Relaxed structures: As4SeO7

In As4SeO7, every Se atom was replaced by S or Te. Each began in the structure of As4SeO7, and the atoms and the lattice relaxed within its symmetry.

As4SeO7 (P-1), relaxed in r2SCAN+D3(BJ) (VASP):
{"group": "P-1", "cell": {"a": 6.814, "b": 7.322, "c": 8.559, "alpha": 94.51, "beta": 105.36, "gamma": 98.05}, "sites": [["As", "2i", 0.1687, 0.2932, 0.2745], ["As", "2i", 0.2106, 0.0307, 0.8764], ["As", "2i", 0.2316, 0.7478, 0.5982], ["As", "2i", 0.2731, 0.6247, 0.9525], ["O", "2i", 0.0005, 0.5953, 0.8679], ["O", "2i", 0.0357, 0.3021, 0.4366], ["O", "2i", 0.0522, 0.0497, 0.1856], ["O", "2i", 0.2794, 0.2497, 0.9498], ["O", "2i", 0.2863, 0.9803, 0.6985], ["O", "2i", 0.3173, 0.879, 0.0059], ["O", "2i", 0.3356, 0.6233, 0.7572], ["Se", "2i", 0.3648, 0.7326, 0.3956]]}

As4SO7 (P-1), relaxed in rev-vdW-DF2 (VASP):
{"group": "P-1", "cell": {"a": 6.853, "b": 7.252, "c": 8.409, "alpha": 93.77, "beta": 105.36, "gamma": 98.65}, "sites": [["As", "2i", 0.1732, 0.2888, 0.2885], ["As", "2i", 0.2141, 0.0382, 0.8664], ["As", "2i", 0.2339, 0.7446, 0.5877], ["As", "2i", 0.2662, 0.622, 0.9541], ["O", "2i", 0.0093, 0.4053, 0.1378], ["O", "2i", 0.0372, 0.3021, 0.4548], ["O", "2i", 0.0528, 0.038, 0.2003], ["O", "2i", 0.2893, 0.262, 0.9417], ["O", "2i", 0.2938, 0.9849, 0.6845], ["O", "2i", 0.3139, 0.8843, 0.0052], ["O", "2i", 0.3357, 0.6185, 0.7537], ["S", "2i", 0.3635, 0.7191, 0.3954]]}

As4TeO7 (P-1), relaxed in rev-vdW-DF2 (VASP):
{"group": "P-1", "cell": {"a": 6.84, "b": 7.399, "c": 8.824, "alpha": 95.57, "beta": 105.2, "gamma": 98.07}, "sites": [["As", "2i", 0.1809, 0.2977, 0.2706], ["As", "2i", 0.2075, 0.031, 0.8801], ["As", "2i", 0.2224, 0.7423, 0.6005], ["As", "2i", 0.2692, 0.6236, 0.9499], ["O", "2i", 0.0061, 0.4068, 0.1307], ["O", "2i", 0.0479, 0.308, 0.4336], ["O", "2i", 0.0581, 0.0473, 0.1806], ["O", "2i", 0.2814, 0.9783, 0.7022], ["O", "2i", 0.2851, 0.2529, 0.951], ["O", "2i", 0.318, 0.8809, 0.006], ["O", "2i", 0.3311, 0.619, 0.7556], ["Te", "2i", 0.3896, 0.7373, 0.3867]]}
